Relaxed structures: AgAlOSe

In AgAlOSe at 2 GPa, every Al atom was replaced by Sc, Ga or In. Each began in the structure of AgAlOSe, and the atoms and the lattice relaxed at 2 GPa within its symmetry.

AgAlOSe (Pmm2), at 2 GPa, relaxed in PBE+D3(BJ) (VASP):
{"group": "Pmm2", "cell": {"a": 2.923, "b": 4.634, "c": 6.07}, "sites": [["Ag", "1c", 0.5, 0, 0.2019], ["Al", "1b", 0, 0.5, 0.0283], ["O", "1d", 0.5, 0.5, 0.8748], ["Se", "1d", 0.5, 0.5, 0.395]]}

AgScOSe (Pmm2), at 2 GPa, relaxed in PBE+D3(BJ) (VASP):
{"group": "Pmm2", "cell": {"a": 3.137, "b": 4.75, "c": 6.361}, "sites": [["Ag", "1c", 0.5, 0, 0.2466], ["O", "1d", 0.5, 0.5, 0.8506], ["Sc", "1b", 0, 0.5, 0.0162], ["Se", "1d", 0.5, 0.5, 0.3866]]}

AgGaOSe (Pmm2), at 2 GPa, relaxed in PBE+D3(BJ) (VASP):
{"group": "Pmm2", "cell": {"a": 2.832, "b": 3.825, "c": 6.498}, "sites": [["Ag", "1c", 0.5, 0, 0.2043], ["Ga", "1b", 0, 0.5, 0.0005], ["O", "1d", 0.5, 0.5, 0.8002], ["Se", "1d", 0.5, 0.5, 0.495]]}

AgInOSe (Pmm2), at 2 GPa, relaxed in PBE+D3(BJ) (VASP):
{"group": "Pmm2", "cell": {"a": 3.046, "b": 4.093, "c": 6.447}, "sites": [["Ag", "1c", 0.5, 0, 0.2243], ["In", "1b", 0, 0.5, 0.0148], ["O", "1d", 0.5, 0.5, 0.7739], ["Se", "1d", 0.5, 0.5, 0.487]]}
